Nb8Ta3AlMo4 (Pm-3m)

Nb8Ta3AlMo4 was modelled from Nb2WMo (Fm-3m) by replacing W by Al, then replacing 75% of the Al by Ta in an ordered pattern.

We optimised the atoms and lattice with plane-wave r2SCAN in VASP, keeping the symmetry. For comparison we relaxed it with PBEsol (GPAW) and the machine-learned potential PET-OMat-S.

Computing times, on virtual CPUs of a shared Intel Xeon server
Method | k-points | One run
r2SCAN (VASP) | 5×5×5 | not given
r2SCAN (GPAW) | 5×5×5 | 23 min on 8 CPUs
PBEsol (GPAW) | 5×5×5 | 3.4 min on 4 CPUs
MS1 (VASP) | 5×5×5 | not given
PET-OMat-S | n/a | under 1 s on 1 CPU
One run is the wall time to compute the 16-atom cell from scratch, at fixed geometry with those k-points, plus any analysis of its bands, orbitals and charges, which differs between methods.

The density of states is a broadened average over interpolated bands, and can be 20% or more from the value at the Fermi level itself.

Property | Method and value
Formation energy (eV/atom) | r2SCAN gives −0.085, PBEsol gives −0.070, PET-OMat-S gives −0.064
Volume per atom (Å³) | r2SCAN gives 17.24, PBEsol gives 16.81, PET-OMat-S gives 17.49
Bulk modulus (GPa) | PET-OMat-S gives 187
Density of states within 0.4 eV of E_F (states/eV per atom) | r2SCAN gives 0.87, PBEsol gives 0.90

It has no band gap in r2SCAN, and the states at the Fermi level are mainly Nb d, Mo d and Ta d.

At 0 K, PET-OMat-S finds no imaginary vibration at the zone centre. Its r2SCAN energy of mixing from Nb2AlMo and Nb2TaMo in the Fm-3m structure is −22 meV/atom.

The crystal is cubic (Pm-3m). Its primitive cell in POSCAR format:
Nb8Ta3AlMo4
1.0
6.5092 0 0
0 6.5092 0
0 0 6.5092
Nb Mo Ta Al
8 4 3 1
Direct
0.2492 0.2492 0.2508
0.2492 0.7508 0.7492
0.7508 0.2492 0.7492
0.7508 0.7508 0.2508
0.7508 0.7508 0.7492
0.7508 0.2492 0.2508
0.2492 0.7508 0.2508
0.2492 0.2492 0.7492
0.5 0.5 0.5
0.5 0 0
0 0.5 0
0 0 0.5
0 0 0
0 0.5 0.5
0.5 0 0.5
0.5 0.5 0